Trigonal Zn6AlBi from first principles

Zn6AlBi was modelled from Cd6GaBi (R-3m; itself made from Li3Ge by substitution) by replacing Cd by Zn, then replacing Ga by Al.

How was it computed?
Structure relaxed by PBE in the program GPAW. Relaxed separately: the machine-learned potential PET-MAD-S 1.6.

Computing times, on virtual CPUs of a shared server
Method | k-points | One run
PBE (GPAW) | 10×10×10 | 9.8 min on 8 CPUs
PET-MAD-S 1.6 | n/a | under 1 s on 1 CPU
One run is the wall time to compute the 8-atom cell from scratch, at fixed geometry with those k-points, plus any analysis of its bands, orbitals and charges, which differs between methods.

A machine-learned potential finds that this structure, once disturbed, distorts and gains at least 24 meV per atom. The density of states is a broadened average over interpolated bands, and can be 20% or more from the value at the Fermi level itself.

What does the calculation predict?
Property | PBE | PET-MAD-S 1.6
Formation energy (eV/atom) | 0.119 | 0.119
Volume per atom (Å³) | 18.57 | 17.83
Density of states at E_F (states/eV per atom) | 0.36 | n/a

It has no band gap in PBE.

What is known of its stability?
At 0 K, PET-MAD-S 1.6 finds almost no stiffness against one strain. In PBE it is unstable against its elements.

Where are the atoms?
data_Zn6AlBi
_symmetry_space_group_name_H-M 'R-3m'
_symmetry_Int_Tables_number 166
_cell_length_a 4.324
_cell_length_b 4.324
_cell_length_c 27.525
_cell_angle_alpha 90
_cell_angle_beta 90
_cell_angle_gamma 120
loop_
_atom_site_label
_atom_site_fract_x
_atom_site_fract_y
_atom_site_fract_z
Al1 0 0 0.5
Zn1 0 0 0.3974
Zn2 0 0 0.1089
Zn3 0 0 0.2147
Bi1 0 0 0